Cubic SrTaSbO6 from first principles

SrTaSbO6 was derived from CaTaNbO6 (F-43m; itself made from CaTa2O6 by substitution) by replacing Nb by Sb, then replacing Ca by Sr.

How was it computed?
Quantum ESPRESSO relaxed the cell in PBEsol, with GBRV 1.5 ultrasoft PBEsol pseudopotentials, cutoffs of 50 Ry for the orbitals and 400 Ry for the density, and Gaussian smearing of 0.02 eV. That geometry also served for the hybrid HSE03 (VASP). A copy was also relaxed with the machine-learned potential SevenNet-0+D3(BJ).

Computing times, on virtual CPUs of a shared server
Method | k-points | One run
PBEsol (Quantum ESPRESSO) | 6×6×6 | 3.5 min on 1 CPU
r2SCAN (VASP) | 6×6×6 | not given
HSE03 (VASP) | 3×3×3 | not given
SevenNet-0+D3(BJ) | n/a | under 1 s on 1 CPU
One run is the wall time to compute the 9-atom cell from scratch, at fixed geometry with those k-points, plus any analysis of its bands, orbitals and charges, which differs between methods.

The HSE03 k-mesh misses a band edge, which was reached by a step of 0.63 eV along the PBEsol bands.

Where are the atoms?
The crystal is cubic (F-43m). Its primitive cell in extended XYZ format, in Å:
9
Lattice="0 3.9376 3.9376 3.9376 0 3.9376 3.9376 3.9376 0" pbc="T T T"
O 5.906 3.941 5.906
O 3.941 5.906 5.906
O 5.906 7.872 5.906
O 5.906 5.906 7.872
O 7.872 5.906 5.906
O 5.906 5.906 3.941
Sr 3.938 3.938 3.938
Sb 1.969 1.969 1.969
Ta 5.906 5.906 5.906

What does the calculation predict?
Property | PBEsol | HSE03 | SevenNet-0+D3(BJ)
Band gap (eV) | 2.93 | 4.37 | n/a
Formation energy (eV/atom) | −2.417 | n/a | −2.449
Volume per atom (Å³) | 13.57 | n/a | 13.74
Bulk modulus (GPa) | n/a | n/a | 188

In PBEsol the gap is nearly direct; the valence edge is mainly O p; the conduction edge is mainly Sb s and Ta d.

What is known of its stability?
At 0 K, SevenNet-0+D3(BJ) finds it unstable, with imaginary vibration at the zone centre (down to 87i cm⁻¹).